Relaxed structures: FeCo3Ga2

In FeCo3Ga2, a fraction x of the Fe atoms was replaced by Mn. Every composition used one cell of 12 atoms with 2 of these sites, and the atoms and the lattice relaxed.

FeCo3Ga2 (P4/mmm), spin-polarized, relaxed in PBEsol (VASP):
{"group": "P4/mmm", "cell": {"a": 2.84, "c": 8.435}, "sites": [["Co", "1d", 0.5, 0.5, 0.5], ["Co", "2h", 0.5, 0.5, 0.1594], ["Fe", "1a", 0, 0, 0], ["Ga", "2g", 0, 0, 0.3299]]}

MnCo3Ga2 (P4/mmm), spin-polarized, relaxed in PBEsol (VASP):
{"group": "P4/mmm", "cell": {"a": 2.845, "c": 8.414}, "sites": [["Co", "1d", 0.5, 0.5, 0.5], ["Co", "2h", 0.5, 0.5, 0.1624], ["Ga", "2g", 0, 0, 0.3287], ["Mn", "1a", 0, 0, 0]]}
